Relaxed structures: CaCl2

In CaCl2, one Cl atom in 32 was replaced by Br or Te. All runs used one cell of 48 atoms, in which the atoms and the lattice relaxed.

Br substituting for Cl in CaCl2 (Fm-3m), 1 in 32, relaxed in r2SCAN (VASP):
{"group": "I-43m", "cell": {"a": 13.433}, "sites": [["Br", "2a", 0, 0, 0], ["Ca", "8c", 0.1287, 0.1287, 0.8713], ["Ca", "24g", 0.124, 0.124, 0.3749], ["Cl", "6b", 0, 0, 0.5], ["Cl", "8c", 0.2473, 0.2473, 0.2473], ["Cl", "12d", 0, 0.25, 0.5], ["Cl", "12e", 0, 0, 0.2526], ["Cl", "24g", 0.0021, 0.2505, 0.7495]]}

Br substituting for Cl in CaCl2 (Fm-3m), 1 in 32, relaxed in PBEsol (VASP):
{"group": "I-43m", "cell": {"a": 13.287}, "sites": [["Br", "2a", 0, 0, 0], ["Ca", "8c", 0.1288, 0.1288, 0.8712], ["Ca", "24g", 0.124, 0.124, 0.3749], ["Cl", "6b", 0, 0, 0.5], ["Cl", "8c", 0.2473, 0.2473, 0.2473], ["Cl", "12d", 0, 0.25, 0.5], ["Cl", "12e", 0, 0, 0.2524], ["Cl", "24g", 0.002, 0.2505, 0.7495]]}

Te substituting for Cl in CaCl2 (Fm-3m), 1 in 32, spin-polarized, relaxed in r2SCAN (VASP):
{"group": "I-43m", "cell": {"a": 13.491}, "sites": [["Ca", "8c", 0.1348, 0.1348, 0.8652], ["Ca", "24g", 0.1229, 0.1229, 0.3751], ["Cl", "6b", 0, 0, 0.5], ["Cl", "8c", 0.2426, 0.2426, 0.2426], ["Cl", "12d", 0, 0.25, 0.5], ["Cl", "12e", 0, 0, 0.257], ["Cl", "24g", 0.0053, 0.2515, 0.7485], ["Te", "2a", 0, 0, 0]]}

Te substituting for Cl in CaCl2 (Fm-3m), 1 in 32, spin-polarized, relaxed in PBEsol (VASP):
{"group": "I-43m", "cell": {"a": 13.339}, "sites": [["Ca", "8c", 0.1347, 0.1347, 0.8653], ["Ca", "24g", 0.123, 0.123, 0.3751], ["Cl", "6b", 0, 0, 0.5], ["Cl", "8c", 0.2429, 0.2429, 0.2429], ["Cl", "12d", 0, 0.25, 0.5], ["Cl", "12e", 0, 0, 0.2563], ["Cl", "24g", 0.0047, 0.2515, 0.7485], ["Te", "2a", 0, 0, 0]]}
